Relaxed structures: MgCd2HgS4

One point defect at a time was put into MgCd2HgS4: Mg vacancy; Mg-on-Cd antisite (site 1 of 2); Hg interstitial. The perfect cell has 32 atoms. Its lattice was held, and the atoms relaxed.

A neutral Mg vacancy in MgCd2HgS4 (Pm), 32-atom cell, relaxed in r2SCAN:
31
Lattice="-6.7226 0 7.1341 6.7267 0 7.138 6.7246 8.2818 0.0019" pbc="T T T"
S 4.14 6.217 1.323
Mg 3.355 4.143 2.345
S 0.92 0 2.354
S -2.561 0 4.55
Cd -0.034 0 4.718
S 4.157 0 4.714
S 4.164 4.134 4.699
Cd 6.723 4.124 4.736
Cd -0.002 4.158 4.734
Hg -3.311 1.963 5.907
S 0.807 2.069 5.935
S 7.531 6.212 5.937
Hg 3.413 6.318 5.909
S 0.812 6.225 5.957
Hg 3.413 2.077 6.098
Hg 10.138 6.205 6.1
Cd 0.016 2.017 8.367
S -2.559 2.063 8.38
Cd 6.647 2.057 8.354
Cd -0.078 6.225 8.352
S 4.165 6.219 8.382
Cd 6.74 6.265 8.369
S 4.142 2.065 8.459
Mg -3.346 0 9.498
S 0.953 0 9.507
S 0.889 4.145 9.488
Mg 3.357 4.139 9.481
S 7.614 4.136 9.49
Cd -0.001 0 11.811
S 4.166 4.148 11.835
S 0.814 2.057 13.093

A neutral Mg vacancy in MgCd2HgS4 (Pm), 32-atom cell, relaxed in PBEsol:
31
Lattice="-6.6767 0 7.0727 6.6785 0 7.0744 6.6776 8.231 0.0009" pbc="T T T"
S 4.101 6.231 1.32
S 0.895 0 2.335
Mg 3.34 4.134 2.314
S -2.554 0 4.492
Cd -0.048 0 4.682
S 4.135 0 4.689
Cd -0.001 4.129 4.7
S 4.139 4.109 4.675
Cd 6.677 4.102 4.7
Hg -3.291 1.95 5.85
S 0.807 2.053 5.884
S 0.81 6.187 5.903
S 7.485 6.178 5.885
Hg 3.386 6.281 5.851
Hg 3.388 2.067 6.039
Hg 10.066 6.164 6.04
Cd 0.018 1.996 8.298
Cd 6.586 2.045 8.276
S -2.53 2.054 8.291
Cd -0.091 6.186 8.275
S 4.148 6.177 8.292
Cd 6.696 6.235 8.299
S 4.102 2 8.394
Mg -3.324 0 9.413
S 0.972 0 9.428
S 0.867 4.121 9.402
Mg 3.341 4.097 9.388
S 7.544 4.11 9.403
Cd -0.004 0 11.706
S 4.14 4.122 11.748
S 0.811 2.044 12.977

A neutral Mg-on-Cd antisite (site 1 of 2) in MgCd2HgS4 (Pm), 32-atom cell, relaxed in r2SCAN:
32
Lattice="-6.7226 0 7.1341 6.7267 0 7.138 6.7246 8.2818 0.0019" pbc="T T T"
S 4.151 6.219 1.278
S 0.921 0 2.37
Mg 3.359 4.143 2.357
S -2.539 0 4.677
Cd 0.006 0 4.739
S 4.266 0 4.671
Cd 0.008 4.145 4.743
S 4.179 4.149 4.68
Cd 6.733 4.137 4.745
S 0.763 6.27 5.916
Hg -3.382 2.065 5.96
S 0.813 2.07 5.963
Hg 3.394 2.057 5.95
Hg 3.343 6.217 5.962
S 7.537 6.211 5.965
Hg 10.118 6.225 5.952
Cd 6.712 2.06 8.34
Cd -0.013 6.222 8.338
S -2.568 2.072 8.404
Cd -0.009 2.059 8.365
S 4.153 2.062 8.414
S 4.157 6.21 8.406
Cd 6.716 6.223 8.367
Mg -3.346 0 9.504
Mg 3.341 0 9.505
Mg 3.361 4.139 9.493
S 7.63 4.132 9.497
S 0.905 4.15 9.495
S 0.88 0 9.58
S 4.181 4.132 11.816
Mg 0.009 0 11.876
S 0.765 2.012 13.052

A neutral Mg-on-Cd antisite (site 1 of 2) in MgCd2HgS4 (Pm), 32-atom cell, relaxed in PBEsol:
32
Lattice="-6.6767 0 7.0727 6.6785 0 7.0744 6.6776 8.231 0.0009" pbc="T T T"
S 4.131 6.179 1.252
S 0.896 0 2.348
Mg 3.337 4.116 2.335
S 4.224 0 4.646
S -2.52 0 4.651
Cd 0.004 0 4.702
Cd 0.006 4.116 4.706
S 4.154 4.123 4.654
Cd 6.684 4.115 4.707
Hg 3.364 2.047 5.894
Hg -3.358 2.053 5.903
S 0.809 2.056 5.907
S 0.768 6.217 5.871
Hg 3.319 6.178 5.904
S 7.487 6.175 5.908
Hg 10.041 6.184 5.895
Cd -0.011 2.048 8.288
S -2.543 2.058 8.319
S 4.132 2.052 8.326
Cd 6.663 2.051 8.267
Cd -0.014 6.18 8.266
S 4.135 6.173 8.319
Cd 6.667 6.183 8.288
Mg -3.327 0 9.419
Mg 3.321 0 9.416
S 0.884 4.122 9.414
Mg 3.338 4.115 9.409
S 7.561 4.109 9.415
S 0.864 0 9.482
S 4.155 4.108 11.728
Mg 0.007 0 11.779
S 0.769 2.014 12.944

A neutral Hg interstitial in MgCd2HgS4 (Pm), 32-atom cell, relaxed in r2SCAN:
33
Lattice="-6.7226 0 7.1341 6.7267 0 7.138 6.7246 8.2818 0.0019" pbc="T T T"
Cd 0.574 1.887 1.134
Mg 3.545 4.141 2.361
S 7.687 8.032 2.399
S 4.201 0.08 4.671
S 4.201 8.202 4.671
Cd 6.729 8.261 4.722
Cd 0.54 4.141 4.946
S 3.729 4.141 4.908
Cd 6.289 4.141 4.877
Hg -3.333 2.126 5.62
Hg 10.116 6.155 5.624
S 7.564 6.117 5.794
S 0.853 1.926 6.088
S 0.853 6.356 6.088
Hg 3.421 1.974 6.293
Hg 3.421 6.308 6.293
S -3.002 1.94 8.257
Cd -0.45 1.936 8.257
Cd -0.45 6.346 8.257
S 10.447 6.342 8.261
Cd 7.3 6.395 8.272
S 4.675 1.904 8.437
S 4.675 6.377 8.437
Hg 2.147 4.141 9.396
Mg 3.403 0.119 9.511
S 0.964 0.25 9.533
S -0.607 4.141 9.489
Mg 4.853 4.141 9.497
S 7.564 4.141 9.527
Mg 3.403 8.162 9.511
Cd 0.006 0.021 11.856
S 4.647 4.141 11.965
S 0.841 2.165 12.928

A neutral Hg interstitial in MgCd2HgS4 (Pm), 32-atom cell, relaxed in PBEsol:
33
Lattice="-6.6767 0 7.0727 6.6785 0 7.0744 6.6776 8.231 0.0009" pbc="T T T"
Cd 0.552 1.886 1.125
Mg 3.511 4.116 2.341
S 7.616 7.999 2.379
S 4.177 0.086 4.643
S 4.177 8.145 4.643
Cd 6.682 8.211 4.692
Cd 6.271 4.116 4.838
Cd 0.481 4.116 4.906
S 3.733 4.116 4.872
Hg -3.297 2.096 5.587
Hg 10.058 6.135 5.589
S 7.524 6.084 5.744
S 0.847 1.923 6.033
S 0.847 6.308 6.033
Hg 3.389 1.973 6.217
Hg 3.389 6.259 6.217
S -2.967 1.929 8.176
Cd -0.436 1.923 8.191
Cd -0.436 6.308 8.191
Cd 7.23 6.345 8.199
S 10.388 6.302 8.177
S 4.641 1.896 8.343
S 4.641 6.335 8.343
Hg 2.118 4.116 9.298
Mg 3.376 0.127 9.425
S -0.595 4.116 9.408
Mg 4.809 4.116 9.402
S 7.518 4.116 9.449
Mg 3.376 8.104 9.425
S 0.939 0.232 9.452
Cd 0.006 0.02 11.765
S 4.583 4.116 11.858
S 0.848 2.147 12.816
